Relaxed structures from a DFT study of interstitial C in HfO2 (P21/c)

They can include metastable forms and reference structures, such as a clean host or a free molecule. Learned potentials proposed many of the starting structures, and made any amorphous part.

A periodic cell (CHf24O48), relaxed in DD-RSH-CAM:
73
Lattice="5.9776 -5.1817 -5.2301 5.9776 5.1817 -5.2301 3.3847 0 10.4407" pbc="T T T"
O 8.556 1.016 -7.139
Hf 10.206 -0.117 -6.669
Hf 7.207 -2.879 -6.3
Hf 7.325 2.392 -6.287
O 8.82 -1.603 -5.869
O 10.97 1.339 -5.346
O 6.118 -1.334 -5.11
O 11.352 -1.317 -5.138
O 6.191 3.934 -5.106
C 8.673 -0.412 -5.05
O 8.078 -3.499 -4.446
O 7.956 1.94 -4.32
Hf 9.873 -2.511 -4.126
Hf 9.762 2.82 -4.148
Hf 6.91 0.198 -3.806
Hf 12.002 0.206 -3.746
O 8.634 -0.949 -3.526
O 10.418 1.295 -2.769
O 5.343 -3.842 -2.721
O 5.301 1.349 -2.732
O 10.9 -1.367 -2.521
O 5.792 -1.324 -2.515
O 5.823 3.855 -2.488
O 7.65 0.817 -1.87
O 12.732 0.865 -1.877
O 7.65 -4.309 -1.811
O 2.531 0.931 -1.829
Hf 14.422 -0.25 -1.546
Hf 4.246 -0.212 -1.546
Hf 9.38 -0.197 -1.527
Hf 6.492 -2.776 -1.111
Hf 6.488 2.354 -1.147
O 3.058 -1.679 -0.779
O 8.218 -1.719 -0.838
O 8.192 3.431 -0.823
O 10.002 1.237 -0.141
O 4.887 1.265 -0.132
O 10.496 -1.265 0.11
O 5.387 -1.23 0.094
O 12.326 1.644 0.72
O 7.25 -3.485 0.776
O 7.206 1.676 0.752
Hf 8.93 -2.394 1.065
Hf 8.907 2.773 1.076
Hf 6.066 0.174 1.514
Hf 11.155 0.199 1.534
Hf 0.916 0.191 1.551
O 7.75 -0.905 1.805
O 2.668 -0.818 1.823
O 7.714 4.257 1.806
O 12.812 -0.949 1.921
O 9.555 -3.88 2.487
O 4.497 1.292 2.501
O 9.576 1.3 2.471
O 4.936 -1.361 2.72
O 10.038 -1.368 2.739
O 10.023 3.835 2.735
O 6.792 0.878 3.384
Hf 3.369 -0.231 3.704
Hf 8.48 -0.234 3.699
Hf 5.593 -2.824 4.116
Hf 5.609 2.356 4.149
O 7.254 -1.714 4.42
O 7.272 3.482 4.462
O 9.106 -3.96 5.1
O 4.045 1.245 5.107
O 9.141 1.241 5.07
O 4.49 -1.279 5.352
O 6.35 1.678 6.003
Hf 8.007 -2.396 6.319
Hf 8.045 2.816 6.343
Hf 5.16 0.202 6.749
O 6.834 -0.914 7.061

A periodic cell (CHf24O48, charge +2), relaxed in HSE06:
73
Lattice="5.9776 -5.1817 -5.2301 5.9776 5.1817 -5.2301 3.3847 0 10.4407" pbc="T T T"
O 8.472 0.959 -7.053
Hf 10.189 -0.189 -6.789
Hf 7.21 -2.66 -6.258
O 9.023 -1.772 -6.111
O 10.815 1.286 -5.359
O 6.191 -1.232 -5.138
O 11.32 -1.235 -5.149
O 6.094 3.854 -5.136
O 8.061 1.779 -4.521
O 7.946 -3.266 -4.323
Hf 9.747 -2.365 -4.159
Hf 9.811 2.767 -4.087
Hf 6.947 0.252 -3.764
Hf 11.974 0.202 -3.721
O 8.658 -0.767 -3.492
O 5.314 1.334 -2.768
O 5.283 -3.849 -2.739
O 10.41 1.34 -2.729
O 5.897 -1.357 -2.561
O 10.883 -1.339 -2.51
O 5.754 3.852 -2.529
O 7.606 -4.365 -1.846
O 7.584 0.875 -1.845
O 12.725 0.884 -1.843
Hf 4.534 -0.195 -1.644
Hf 9.312 -0.216 -1.534
Hf 14.397 -0.222 -1.54
O 2.463 0.683 -1.466
Hf 6.483 -2.877 -1.123
Hf 6.444 2.435 -1.105
O 8.163 -1.743 -0.838
O 8.162 3.455 -0.809
O 2.834 -1.306 -0.74
C 2.171 -0.178 -0.531
O 4.876 1.256 -0.156
O 9.964 1.252 -0.127
O 5.295 -1.285 0.033
O 10.444 -1.264 0.112
O 7.183 -3.486 0.774
O 7.156 1.735 0.789
O 12.267 1.731 0.786
Hf 8.893 -2.384 1.074
Hf 8.863 2.797 1.062
Hf 0.937 0.189 1.435
Hf 5.982 0.224 1.497
Hf 11.085 0.228 1.505
O 2.614 -0.941 1.841
O 7.68 -0.887 1.777
O 12.79 -0.845 1.79
O 7.725 4.321 1.798
O 9.679 -3.841 2.504
O 4.402 1.329 2.46
O 9.491 1.335 2.487
O 4.938 -1.345 2.698
O 9.986 -1.293 2.717
O 10.036 3.846 2.714
O 6.692 0.873 3.393
Hf 3.349 -0.219 3.671
Hf 8.381 -0.217 3.665
Hf 5.567 -2.819 4.132
Hf 10.526 2.309 4.093
Hf 5.524 2.381 4.128
O 7.263 -1.715 4.434
O 7.223 3.458 4.414
O 9.077 -3.913 5.076
O 3.985 1.236 5.102
O 9.082 1.235 5.079
O 4.486 -1.262 5.315
O 6.274 1.683 6.091
Hf 8.017 -2.411 6.296
Hf 7.96 2.832 6.308
Hf 5.098 0.144 6.672
O 6.869 -0.874 7.117

A periodic cell (CHf24O48, charge +2), relaxed in DD-RSH-CAM:
73
Lattice="5.9776 -5.1817 -5.2301 5.9776 5.1817 -5.2301 3.3847 0 10.4407" pbc="T T T"
O 8.477 0.964 -7.069
Hf 10.19 -0.186 -6.789
Hf 7.21 -2.655 -6.252
O 9.015 -1.75 -6.09
O 10.829 1.288 -5.36
O 6.182 -1.238 -5.135
O 11.311 -1.238 -5.143
O 6.083 3.851 -5.135
O 8.069 1.767 -4.537
O 7.954 -3.275 -4.341
Hf 9.746 -2.362 -4.157
Hf 9.807 2.762 -4.082
Hf 6.949 0.249 -3.764
Hf 11.98 0.198 -3.722
O 8.648 -0.781 -3.473
O 5.322 1.328 -2.768
O 5.295 -3.85 -2.744
O 10.422 1.337 -2.734
O 5.888 -1.35 -2.558
O 10.871 -1.334 -2.502
O 5.747 3.852 -2.526
O 7.617 -4.348 -1.867
O 7.598 0.896 -1.863
O 12.734 0.9 -1.859
Hf 4.53 -0.188 -1.641
Hf 9.308 -0.212 -1.531
Hf 14.392 -0.222 -1.536
O 2.463 0.676 -1.466
Hf 6.485 -2.874 -1.125
Hf 6.452 2.44 -1.103
O 8.151 -1.725 -0.819
O 8.154 3.476 -0.792
O 2.82 -1.294 -0.74
C 2.17 -0.183 -0.544
O 4.893 1.262 -0.16
O 9.976 1.256 -0.131
O 5.277 -1.287 0.034
O 10.431 -1.267 0.117
O 7.194 -3.504 0.754
O 7.169 1.715 0.77
O 12.276 1.716 0.769
Hf 8.891 -2.389 1.074
Hf 8.859 2.795 1.062
Hf 0.938 0.188 1.433
Hf 5.989 0.223 1.5
Hf 11.09 0.223 1.503
O 2.607 -0.949 1.845
O 7.671 -0.905 1.797
O 12.783 -0.858 1.808
O 7.713 4.301 1.82
O 9.691 -3.846 2.503
O 4.416 1.327 2.454
O 9.505 1.331 2.482
O 4.923 -1.343 2.7
O 9.973 -1.295 2.719
O 10.023 3.848 2.716
O 6.703 0.89 3.377
Hf 3.345 -0.215 3.667
Hf 8.38 -0.217 3.665
Hf 5.57 -2.816 4.13
Hf 10.526 2.306 4.09
Hf 5.528 2.385 4.127
O 7.211 3.474 4.435
O 7.251 -1.697 4.454
O 9.083 -3.907 5.075
O 3.997 1.239 5.093
O 9.092 1.233 5.077
O 4.476 -1.266 5.321
O 6.281 1.672 6.08
Hf 8.013 -2.412 6.298
Hf 7.957 2.83 6.311
Hf 5.101 0.14 6.665
O 6.865 -0.881 7.126

A periodic cell (CHf24O48, charge +3, atomic moments summing to 0.8 μB), relaxed in r2SCAN:
73
Lattice="5.9776 -5.1817 -5.2301 5.9776 5.1817 -5.2301 3.3847 0 10.4407" pbc="T T T"
Hf 10.387 -0.313 -6.741
Hf 7.331 -2.796 -6.328
O 9.191 -1.936 -6.185
O 8.464 0.584 -6.248
O 10.89 1.225 -5.322
O 11.44 -1.293 -5.166
O 6.174 -1.283 -5.123
O 6.23 3.917 -5.137
C 8.325 0.495 -4.921
O 8.025 -3.325 -4.347
Hf 9.853 -2.479 -4.255
O 8.085 1.721 -4.33
O 8.78 -0.451 -4.064
Hf 11.992 0.214 -3.712
Hf 6.537 0.161 -3.636
O 5.299 -3.892 -2.708
O 5.178 1.348 -2.686
O 10.409 1.373 -2.721
O 10.749 -1.328 -2.585
O 5.864 3.801 -2.558
O 5.752 -1.38 -2.507
O 7.568 0.757 -1.9
O 7.61 -4.371 -1.813
O 12.693 0.862 -1.816
O 2.411 0.752 -1.73
Hf 14.419 -0.167 -1.556
Hf 4.146 -0.246 -1.504
Hf 9.355 -0.144 -1.527
Hf 6.476 -2.83 -1.104
Hf 6.502 2.336 -1.108
O 8.195 -1.737 -0.94
O 8.223 3.396 -0.864
O 3.061 -1.853 -0.843
O 4.905 1.226 -0.094
O 9.964 1.225 -0.127
O 5.39 -1.257 0.096
O 10.469 -1.251 0.051
O 7.192 -3.444 0.791
O 7.243 1.691 0.762
O 12.237 1.721 0.875
Hf 8.906 -2.409 1.042
Hf 3.933 -2.31 1.112
Hf 8.917 2.818 1.067
Hf 11.069 0.119 1.426
Hf 0.932 0.231 1.512
Hf 6.076 0.21 1.526
O 2.67 -0.847 1.728
O 7.801 -0.86 1.788
O 7.711 4.3 1.786
O 12.836 -0.763 1.864
O 9.542 -3.826 2.471
O 4.488 1.314 2.474
O 9.751 1.334 2.539
O 4.981 -1.323 2.718
O 10.101 -1.325 2.709
O 10.005 3.87 2.701
O 6.813 0.9 3.404
Hf 3.376 -0.213 3.679
Hf 8.487 -0.24 3.697
Hf 5.577 -2.786 4.149
Hf 5.569 2.369 4.095
Hf 10.583 2.529 4.129
O 7.293 -1.749 4.404
O 7.26 3.508 4.432
O 9.131 -3.939 5.112
O 4.014 1.254 5.072
O 9.087 1.294 5.144
O 4.499 -1.257 5.337
O 6.265 1.779 6.044
Hf 7.999 -2.44 6.296
Hf 7.965 2.846 6.304
Hf 5.146 0.218 6.732
O 6.892 -0.831 7

A periodic cell (CHf24O48, charge +1, atomic moments summing to 0.7 μB), relaxed in r2SCAN:
73
Lattice="5.9776 -5.1817 -5.2301 5.9776 5.1817 -5.2301 3.3847 0 10.4407" pbc="T T T"
O 8.474 1.015 -7.145
Hf 10.066 -0.178 -6.651
Hf 7.294 -2.826 -6.32
O 9.104 -1.946 -6.15
O 10.943 1.332 -5.357
O 6.162 -1.297 -5.102
O 11.336 -1.262 -5.105
O 6.223 3.888 -5.101
C 8.75 0.169 -4.779
O 8.01 -3.416 -4.369
O 8.246 1.464 -4.436
Hf 9.811 -2.484 -4.204
Hf 6.627 0.178 -3.668
Hf 11.992 0.225 -3.739
O 8.621 -0.672 -3.649
O 5.305 -3.843 -2.731
O 5.201 1.347 -2.72
O 10.416 1.349 -2.744
O 5.762 -1.328 -2.503
O 10.804 -1.338 -2.529
O 5.774 3.853 -2.5
O 7.563 0.865 -1.872
O 7.63 -4.335 -1.822
O 2.422 0.777 -1.776
O 12.717 0.869 -1.848
Hf 4.152 -0.237 -1.509
Hf 9.335 -0.154 -1.515
Hf 14.423 -0.208 -1.549
Hf 6.473 -2.825 -1.126
Hf 6.416 2.405 -1.112
O 8.182 -1.704 -0.902
O 8.152 3.451 -0.829
O 3.01 -1.735 -0.745
O 4.86 1.244 -0.11
O 9.951 1.262 -0.139
O 5.378 -1.229 0.098
O 10.465 -1.241 0.092
O 12.276 1.698 0.732
O 7.222 -3.454 0.776
O 7.172 1.729 0.772
Hf 8.918 -2.378 1.057
Hf 3.901 -2.317 1.09
Hf 8.876 2.816 1.06
Hf 0.864 0.19 1.548
Hf 6.05 0.223 1.517
Hf 11.093 0.229 1.504
O 2.597 -0.931 1.805
O 7.752 -0.865 1.783
O 12.793 -0.842 1.824
O 7.705 4.305 1.793
O 9.542 -3.839 2.467
O 4.45 1.307 2.474
O 9.509 1.343 2.481
O 4.951 -1.325 2.705
O 10.049 -1.324 2.737
O 10.012 3.843 2.704
O 6.763 0.888 3.408
Hf 3.357 -0.228 3.687
Hf 8.463 -0.226 3.686
Hf 5.579 -2.804 4.115
Hf 5.559 2.384 4.121
Hf 10.632 2.417 4.072
O 7.277 -1.725 4.39
O 7.27 3.485 4.427
O 9.104 -3.962 5.099
O 4.005 1.262 5.079
O 9.158 1.259 5.124
O 4.481 -1.257 5.324
O 6.294 1.729 6.028
Hf 7.998 -2.432 6.292
Hf 7.973 2.867 6.337
Hf 5.135 0.214 6.728
O 6.847 -0.895 7.029

A periodic cell (CHf24O48, charge +1, atomic moments summing to 0.7 μB), relaxed in r2SCAN:
73
Lattice="5.9776 -5.1817 -5.2301 5.9776 5.1817 -5.2301 3.3847 0 10.4407" pbc="T T T"
Hf 10.441 -0.178 -6.799
O 8.447 0.672 -6.818
Hf 7.257 2.484 -6.263
O 8.822 -1.464 -6.031
C 8.319 -0.169 -5.688
O 10.906 1.297 -5.365
O 11.295 -1.259 -5.151
O 6.126 -1.332 -5.11
O 6.231 3.937 -5.126
O 8.081 -3.447 -4.492
O 7.965 1.946 -4.317
Hf 9.821 -2.417 -4.098
Hf 9.775 2.826 -4.146
Hf 7.003 0.178 -3.815
Hf 11.99 0.226 -3.712
O 8.594 -1.015 -3.322
O 10.405 1.324 -2.763
O 5.329 -3.854 -2.734
O 5.317 1.329 -2.737
O 5.786 -1.339 -2.505
O 10.944 -1.343 -2.507
O 5.89 3.835 -2.517
O 7.66 0.842 -1.85
O 7.629 -4.287 -1.825
O 2.517 0.931 -1.811
O 12.702 0.865 -1.808
Hf 4.25 -0.19 -1.554
Hf 9.36 -0.229 -1.53
Hf 14.404 -0.223 -1.543
Hf 6.478 -2.751 -1.088
Hf 6.502 2.314 -1.132
O 3.081 -1.766 -0.868
O 8.177 -1.699 -0.758
O 8.182 3.453 -0.824
O 9.988 1.24 -0.118
O 4.868 1.293 -0.136
O 10.501 -1.262 0.113
O 5.372 -1.22 0.105
O 7.199 -3.458 0.814
O 7.206 1.697 0.777
O 12.272 1.704 0.876
Hf 8.897 -2.378 1.089
Hf 8.917 2.797 1.084
Hf 0.962 0.237 1.502
Hf 6.031 0.208 1.523
Hf 11.118 0.154 1.489
O 7.736 -0.87 1.822
O 12.89 -0.866 1.846
O 2.691 -0.777 1.769
O 7.713 4.293 1.796
O 9.525 -3.857 2.499
O 4.463 1.339 2.5
O 9.649 1.338 2.503
O 4.934 -1.343 2.738
O 10.037 -1.349 2.718
O 10.025 3.874 2.73
O 6.771 0.877 3.411
Hf 3.363 -0.214 3.706
Hf 8.461 -0.225 3.713
Hf 10.575 -2.865 4.114
Hf 5.558 -2.804 4.147
Hf 5.6 2.366 4.144
O 7.253 -1.727 4.428
O 7.304 3.453 4.432
O 9.098 -3.953 5.105
O 4.018 1.257 5.11
O 9.117 1.262 5.079
O 4.493 -1.262 5.355
O 6.324 1.731 6.034
Hf 8.002 -2.357 6.33
Hf 8.059 2.776 6.317
Hf 5.142 0.228 6.747
O 6.847 -0.847 7.026
